Relaxed structures: KNO2

Films of KNO2 with (010) faces were cut to different thicknesses. Each has the bulk's composition, and bare surfaces. The in-plane lattice was held at the bulk's, and all atoms relaxed.

KNO2 (P21/c), relaxed in HSE06:
{"group": "P2_1/c", "cell": {"a": 4.583, "b": 9.563, "c": 7.303, "beta": 110.68}, "sites": [["K", "4e", 0.08, 0.6425, 0.7911], ["N", "4e", 0.4326, 0.087, 0.196], ["O", "4e", 0.2896, 0.5902, 0.1933], ["O", "4e", 0.3369, 0.1935, 0.0949]]}

KNO2 (P21/c), relaxed in PBEsol:
{"group": "P2_1/c", "cell": {"a": 4.485, "b": 9.55, "c": 7.124, "beta": 109.42}, "sites": [["K", "4e", 0.0817, 0.6408, 0.7885], ["N", "4e", 0.4317, 0.087, 0.192], ["O", "4e", 0.2869, 0.5902, 0.1916], ["O", "4e", 0.3367, 0.1969, 0.0928]]}

KNO2 (P21/c), relaxed in r2SCAN:
{"group": "P2_1/c", "cell": {"a": 4.39, "b": 9.714, "c": 6.93, "beta": 107.61}, "sites": [["K", "4e", 0.0846, 0.6384, 0.7855], ["N", "4e", 0.4265, 0.091, 0.1803], ["O", "4e", 0.2972, 0.5885, 0.1958], ["O", "4e", 0.3456, 0.2032, 0.0888]]}

The (010) surface of KNO2 (P21/c), 4.8 Å film, relaxed in HSE06:
8
Lattice="4.5938 0.0614 0 -2.0754 6.8122 0 0 0 16.1144" pbc="T T F"
N -0.353 4.657 6.474
O -1.052 5.658 6.663
K 0.854 1.438 7.212
O -0.076 4.004 7.514
O 3.258 0.628 8.6
K 2.113 4.875 8.903
O 2.283 2.282 9.451
N 2.981 1.282 9.64

The (010) surface of KNO2 (P21/c), 4.8 Å film, relaxed in PBEsol:
8
Lattice="4.485 -0.0001 0 -2.116 6.7189 0 0 0 16.1144" pbc="T T F"
N -0.427 4.534 6.515
O -1.116 5.565 6.658
K 0.845 1.441 7.151
O -0.121 3.946 7.606
O 3.18 0.586 8.508
K 2.03 4.8 8.963
O 2.184 2.206 9.456
N 2.873 1.175 9.599

The (010) surface of KNO2 (P21/c), 4.8 Å film, relaxed in r2SCAN:
8
Lattice="4.3845 -0.0809 0 -2.1897 6.6415 0 0 0 16.1144" pbc="T T F"
N -0.549 4.393 6.568
O -1.218 5.441 6.637
K 0.859 1.475 7.034
O -0.171 3.926 7.692
O 3.116 0.565 8.422
K 1.956 4.755 9.08
N 2.738 1.031 9.546
O 2.069 2.08 9.478

The (010) surface of KNO2 (P21/c), 9.5 Å film, relaxed in HSE06:
16
Lattice="4.5938 0.0614 0 -2.0754 6.8122 0 0 0 20.8894" pbc="T T F"
N -0.362 4.539 6.48
O -1 5.566 6.745
K 1.017 1.349 7.16
O -0.106 3.808 7.467
O 3.403 0.756 8.622
K 2.073 4.851 9.011
O 2.162 2.119 9.635
N 3.183 1.412 9.658
N -0.665 5.462 11.231
O 0.356 4.755 11.255
K 0.445 2.022 11.879
O -0.884 6.118 12.267
O 2.624 3.066 13.422
K 1.502 5.525 13.729
O 3.518 1.308 14.144
N 2.88 2.335 14.41

The (010) surface of KNO2 (P21/c), 9.5 Å film, relaxed in PBEsol:
16
Lattice="4.485 -0.0001 0 -2.116 6.7189 0 0 0 20.8894" pbc="T T F"
N -0.463 4.413 6.498
O -1.074 5.482 6.718
K 0.983 1.342 7.117
O -0.169 3.747 7.542
O 3.31 0.688 8.576
K 1.98 4.763 9.043
N 3.072 1.314 9.644
O 2.063 2.062 9.61
N -0.703 5.405 11.245
O 0.306 4.656 11.279
K 0.389 1.956 11.846
O -0.941 6.031 12.314
O 2.538 2.971 13.347
K 1.386 5.377 13.772
O 3.443 1.237 14.171
N 2.832 2.306 14.391

The (010) surface of KNO2 (P21/c), 9.5 Å film, relaxed in r2SCAN:
16
Lattice="4.3845 -0.0809 0 -2.1897 6.6415 0 0 0 20.8894" pbc="T T F"
N -0.669 4.271 6.481
O -1.229 5.378 6.606
K 0.933 1.372 6.986
O -0.278 3.745 7.569
O 3.181 0.619 8.481
K 1.866 4.691 9.063
N 2.936 1.188 9.576
O 1.964 1.982 9.56
O 0.231 4.579 11.329
N -0.741 5.372 11.313
K 0.329 1.869 11.827
O -0.986 5.941 12.408
O 2.473 2.816 13.32
K 1.261 5.188 13.903
O 3.424 1.182 14.284
N 2.863 2.29 14.409

The (010) surface of KNO2 (P21/c), 14.3 Å film, relaxed in HSE06:
24
Lattice="4.5938 0.0614 0 -2.0754 6.8122 0 0 0 25.6643" pbc="T T F"
N -0.406 4.549 6.499
O -1.03 5.59 6.743
K 0.97 1.384 7.146
O -0.109 3.864 7.508
O 3.352 0.786 8.596
K 2.077 4.898 9.042
N 3.139 1.434 9.638
O 2.125 2.151 9.624
O 0.389 4.788 11.293
N -0.613 5.525 11.252
K 0.355 2.054 11.839
O -0.802 6.228 12.259
O 2.533 2.852 13.405
K 1.614 5.491 13.825
O 3.724 1.413 14.371
N 2.722 2.149 14.413
N -0.196 4.809 16.026
O -1.21 5.527 16.041
K 0.818 1.461 16.623
O 0.017 4.162 17.068
O 3.226 0.488 18.156
K 2.229 4.82 18.518
O 2.304 2.214 18.921
N 2.929 1.174 19.166

The (010) surface of KNO2 (P21/c), 14.3 Å film, relaxed in PBEsol:
24
Lattice="4.485 -0.0001 0 -2.116 6.7189 0 0 0 25.6643" pbc="T T F"
N -0.474 4.464 6.505
O -1.094 5.531 6.711
K 0.941 1.395 7.099
O -0.179 3.811 7.558
O 3.264 0.724 8.541
K 1.988 4.809 9.059
N 3.032 1.332 9.621
O 2.031 2.093 9.603
O 0.342 4.668 11.302
N -0.65 5.441 11.251
K 0.311 1.973 11.812
O -0.854 6.121 12.291
O 2.447 2.761 13.373
K 1.495 5.332 13.852
O 3.643 1.308 14.363
N 2.65 2.081 14.413
N -0.269 4.692 16.043
O -1.27 5.452 16.062
K 0.803 1.45 16.605
O -0.037 4.083 17.123
O 3.122 0.452 18.107
K 2.125 4.755 18.566
O 2.206 2.171 18.953
N 2.826 1.105 19.16

The (010) surface of KNO2 (P21/c), 14.3 Å film, relaxed in r2SCAN:
24
Lattice="4.3845 -0.0809 0 -2.1897 6.6415 0 0 0 25.6643" pbc="T T F"
N -0.648 4.298 6.448
O -1.218 5.402 6.557
K 0.916 1.405 6.932
O -0.256 3.788 7.545
O 3.157 0.642 8.408
K 1.897 4.727 9.032
N 2.932 1.198 9.513
O 1.968 2.003 9.521
O 0.249 4.61 11.276
N -0.695 5.439 11.272
K 0.27 1.91 11.757
O -0.873 6.054 12.354
O 2.414 2.693 13.311
K 1.367 5.19 13.907
O 3.536 1.249 14.389
N 2.592 2.078 14.392
O -1.319 5.364 16.143
N -0.356 4.559 16.151
K 0.8 1.447 16.633
O -0.13 4.003 17.256
O 3.031 0.427 18.119
K 2.013 4.685 18.733
O 2.069 2.041 19.107
N 2.639 0.937 19.217
